Relaxed structures: Re3Co

The outermost plane of Re on both faces of a (10-10) film of Re3Co was replaced by Mo or W. The film has 16 atoms in its cell. They relaxed, at the in-plane lattice that an earlier step gave it.

A (10-10) film of Re3Co, about 9 Å thick, relaxed in LDA:
16
Lattice="5.3279 0 0 0 4.278 0 0 0 20.6882" pbc="T T F"
Re 1.336 3.208 6.624
Re 3.992 3.208 6.624
Re 0 1.069 7.292
Co 2.664 1.069 7.286
Co 0 3.208 8.836
Re 2.664 3.208 8.765
Re 1.318 1.069 9.555
Re 4.01 1.069 9.555
Re 1.318 3.208 11.133
Re 4.01 3.208 11.133
Co 0 1.069 11.852
Re 2.664 1.069 11.924
Re 0 3.208 13.396
Co 2.664 3.208 13.402
Re 1.336 1.069 14.064
Re 3.992 1.069 14.064

A (10-10) film of Re3Co, about 9 Å thick, with Mo for the outermost Re, relaxed in LDA:
16
Lattice="5.3279 0 0 0 4.278 0 0 0 20.4405" pbc="T T F"
Mo 1.343 3.208 6.482
Mo 3.985 3.208 6.482
Re 0 1.069 7.187
Co 2.664 1.069 7.176
Co 0 3.208 8.71
Re 2.664 3.208 8.656
Re 1.307 1.069 9.424
Re 4.021 1.069 9.424
Re 1.307 3.208 11.017
Re 4.021 3.208 11.017
Co 0 1.069 11.73
Re 2.664 1.069 11.784
Re 0 3.208 13.253
Co 2.664 3.208 13.264
Mo 1.343 1.069 13.958
Mo 3.985 1.069 13.958

A (10-10) film of Re3Co, about 9 Å thick, with W for the outermost Re, relaxed in LDA:
16
Lattice="5.3279 0 0 0 4.278 0 0 0 20.4405" pbc="T T F"
W 1.336 3.208 6.511
W 3.992 3.208 6.511
Re 0 1.069 7.145
Co 2.664 1.069 7.128
Co 0 3.208 8.74
Re 2.664 3.208 8.686
Re 1.304 1.069 9.414
Re 4.024 1.069 9.414
Re 1.304 3.208 11.027
Re 4.024 3.208 11.027
Co 0 1.069 11.7
Re 2.664 1.069 11.755
Re 0 3.208 13.296
Co 2.664 3.208 13.312
W 1.336 1.069 13.929
W 3.992 1.069 13.929
